Trigonal Y2ScGaO6 from first principles

This crystal was built from YInO3 (R32; itself made from In2O3 by substitution) by replacing 50% of the In by Ga in an ordered pattern, then replacing In by Sc.

VASP relaxed the cell in r2SCAN, with PBE PAW potentials (O, Sc_sv, Ga_d, Y_sv), a 520 eV cutoff, Gaussian smearing of 0.02 eV. That geometry also served for the hybrid PBE0 (VASP). A copy was also relaxed with PBEsol (VASP) and the machine-learned potential MACE-MPA-0.

Computing times, on virtual CPUs of a shared Intel Xeon server
Method | k-points | One run
r2SCAN (VASP) | 5×5×5 | 4.4 min on 1 CPU
PBEsol (VASP) | 5×5×5 | 2.1 min on 1 CPU
mBJ (VASP) | 5×5×5 | 4.3 min on 1 CPU
PBE0 (VASP) | 3×3×3 | 4 min on 6 CPUs
MACE-MPA-0 | n/a | under 1 s on 1 CPU
One run is the wall time to compute the 10-atom cell from scratch, at fixed geometry with those k-points, plus any analysis of its bands, orbitals and charges, which differs between methods.

Property | Method and value
Band gap (eV) | r2SCAN gives 4.85, PBE0 gives 6.63, PBEsol gives 4.15
Formation energy (eV/atom) | r2SCAN gives −3.355, PBEsol gives −3.148, MACE-MPA-0 gives −3.177
Volume per atom (Å³) | r2SCAN gives 12.57, PBEsol gives 12.41, MACE-MPA-0 gives 12.96
Bulk modulus (GPa) | MACE-MPA-0 gives 155
Harmonic-mean electron mass (m_e) | r2SCAN gives 0.532, PBEsol gives 0.502

In r2SCAN the gap is indirect; the valence edge is mainly O p.

At 0 K, MACE-MPA-0 finds no imaginary vibration in a supercell of 80 atoms.

The crystal is trigonal (R3). Its primitive cell in POSCAR format:
Y2ScGaO6
1.0
2.7505 1.588 4.7979
-2.7505 1.588 4.7979
0 -3.176 4.7979
O Y Ga Sc
6 2 1 1
Direct
0.7686 0.5059 0.2179
0.5059 0.2179 0.7686
0.2179 0.7686 0.5059
0.6687 0.0198 0.3128
0.3128 0.6687 0.0198
0.0198 0.3128 0.6687
0.1109 0.1109 0.1109
0.8916 0.8916 0.8916
0.3971 0.3971 0.3971
0.6068 0.6068 0.6068

Y has 6 O at 2.17 to 2.38 Å; Sc has 6 O at 2.13 to 2.18 Å; Ga has 6 O at 2.01 to 2.09 Å.